Relaxed structures: AgInGe2O6

Films of AgInGe2O6 with (11-20) faces were cut to different thicknesses. Each has the bulk's composition, and bare surfaces. Indices refer to the conventional cell of the ordered crystal (R-3). The in-plane lattice was held at the bulk's, and all atoms relaxed.

The (11-20) surface of AgInGe2O6 (R-3), 5.2 Å film, relaxed in PBEsol (VASP):
20
Lattice="8.3913 0 0 -1.9978 6.2927 0 0 0 17.5511" pbc="T T F"
O 6.849 0.881 6.679
O 1.058 3.128 6.876
O 3.183 4.679 7.051
Ag 3.374 2.431 7.228
In 7.523 2.69 7.475
Ge 1.436 4.685 7.698
Ge 3.731 6.29 7.65
O 3.87 0.349 7.773
O -0.412 4.967 8.026
O 5.552 3.056 8.165
O 6.036 0.09 9.386
O 1.611 4.472 9.525
O -0.673 2.798 9.778
Ge 5.859 3.15 9.901
Ge -0.237 4.754 9.853
In 4.065 0.456 10.076
Ag -0.178 0.715 10.323
O 6.407 4.76 10.501
O 2.139 0.019 10.675
O 4.739 2.266 10.872

The (11-20) surface of AgInGe2O6 (R-3), 7.8 Å film, relaxed in PBEsol (VASP):
30
Lattice="8.3913 0 0 -1.9978 6.2927 0 0 0 20.1407" pbc="T T F"
O 6.13 1.701 6.323
O 0.148 4.322 6.301
O 2.691 5.412 6.724
In 7.102 3.272 7.301
Ge 5.189 0.706 7.369
Ge 0.99 5.284 7.503
O 3.412 0.768 8.083
O 5.482 3.031 8.655
O -0.631 5.142 8.684
Ag 3.561 3.626 8.78
O 5.979 0.474 9.022
O -0.396 2.465 9.143
O 1.669 4.413 9.052
Ag 0 0 10.07
In 4.196 0 10.07
Ge 6.345 2.222 10.055
Ge 0.048 4.071 10.085
O 6.79 3.827 10.998
O 4.725 1.88 11.089
O 0.414 5.819 11.118
Ag 2.833 2.667 11.361
O 7.024 1.151 11.457
O 0.911 3.261 11.485
O 2.981 5.524 12.058
Ge 5.404 1.009 12.638
In -0.708 3.021 12.839
Ge 1.205 5.586 12.771
O 3.703 0.88 13.417
O 6.246 1.971 13.839
O 0.263 4.592 13.818

The (11-20) surface of AgInGe2O6 (R-3), 10.4 Å film, relaxed in PBEsol (VASP):
40
Lattice="8.3913 0 0 -1.9978 6.2927 0 0 0 22.7303" pbc="T T F"
O 0.26 4.226 6.318
O 6.182 1.722 6.414
O 2.745 5.437 6.795
Ge 5.187 0.745 7.42
In 7.14 3.309 7.371
Ge 1.022 5.259 7.508
O 3.354 0.841 7.975
O -0.657 5.149 8.61
O 5.434 3.083 8.696
Ag 3.582 3.837 9.016
O 5.854 0.55 9.144
O 1.661 4.577 9.145
O -0.407 2.513 9.265
In 3.758 0.432 10.041
Ge 6.292 2.222 10.072
Ge 0.012 4.212 10.093
Ag 5.477 5.51 10.398
O 6.765 3.809 11.03
O 0.2 5.887 11.129
O 4.639 1.994 11.162
O 6.949 1.152 11.568
O 0.999 3.552 11.602
O 2.825 5.63 11.701
Ag 4.113 3.929 12.332
Ge 1.187 5.227 12.637
Ge 5.296 0.924 12.658
In -0.561 2.715 12.689
O 3.603 0.634 13.466
O 5.734 2.596 13.587
O -0.462 4.862 13.586
Ag 6.008 5.602 13.714
O 6.154 0.063 14.034
O 1.856 4.29 14.121
O -0.157 2.305 14.755
Ge 0.177 4.18 15.222
Ge 6.401 2.401 15.31
In 2.45 6.13 15.36
O 6.845 4.002 15.935
O 5.406 1.425 16.317
O 0.939 5.213 16.412
